Relaxed structures: Ba2LaTaO6

One point defect at a time was put into Ba2LaTaO6: O vacancy; Ba vacancy. The perfect cell has 40 atoms. Its lattice was held, and the atoms relaxed.

A neutral O vacancy in Ba2LaTaO6 (R-3), 40-atom cell, relaxed in PBEsol:
39
Lattice="-6.122 -3.5345 4.885 6.122 -3.5345 4.885 0 7.069 4.885" pbc="T T T"
La -0.002 -0.01 0.1
O 1.495 -2.305 3.522
O -2.698 -0.216 3.618
O 1.162 2.458 3.631
Ba 0.013 0.004 3.788
Ba -3.013 -1.724 6.039
O -0.277 -1.534 6.049
Ba 3.032 -1.778 6.059
O -1.191 1.153 6.131
Ba 0.044 3.465 6.059
O 2.788 3.764 6.108
O 1.889 -4.192 6.168
O -4.163 -4.139 6.17
O 5.717 -1.541 6.164
O -4.564 0.485 6.18
O -1.501 5.683 6.194
Ta -3.043 -5.295 7.34
Ta 6.111 0.015 7.336
Ta -3.067 5.278 7.342
Ta -0.031 -0.005 7.356
O -1.733 -0.545 8.224
O 1.236 -1.111 8.326
O 1.426 -5.793 8.447
O 0.386 1.566 8.423
O -5.759 1.653 8.449
O 4.54 -0.422 8.475
O -1.935 4.136 8.524
O 4.275 4.163 8.492
O -2.74 -3.759 8.593
Ba -0.012 -3.582 8.605
Ba -3.122 1.769 8.555
Ba 3.084 1.79 8.642
La -3.029 -1.751 9.767
La 3.064 -1.758 9.763
La -0.006 3.525 9.767
O -1.187 -2.363 11.06
Ba 0.001 0.023 11.146
O 2.634 0.142 11.095
O -1.396 2.301 11.215

A neutral Ba vacancy in Ba2LaTaO6 (R-3), 40-atom cell, spin-polarized, relaxed in PBEsol:
{"group": "R3", "cell": {"a": 12.244, "c": 14.655}, "sites": [["Ba", "3a", 0, 0, 0.2504], ["Ba", "9b", 0.001, 0.5059, 0.7525], ["Ba", "9b", 0.0078, 0.5077, 0.2596], ["La", "3a", 0, 0, 0.9871], ["La", "9b", 0.168, 0.34, 0.3385], ["O", "9b", 0.0225, 0.7636, 0.7546], ["O", "9b", 0.0272, 0.2976, 0.7489], ["O", "9b", 0.052, 0.9016, 0.4181], ["O", "9b", 0.0626, 0.1977, 0.918], ["O", "9b", 0.0694, 0.6822, 0.9145], ["O", "9b", 0.1185, 0.4479, 0.9053], ["O", "9b", 0.1582, 0.0536, 0.5678], ["O", "9b", 0.1707, 0.111, 0.0912], ["Ta", "3a", 0, 0, 0.5003], ["Ta", "9b", 0.1661, 0.3378, 0.8362]]}
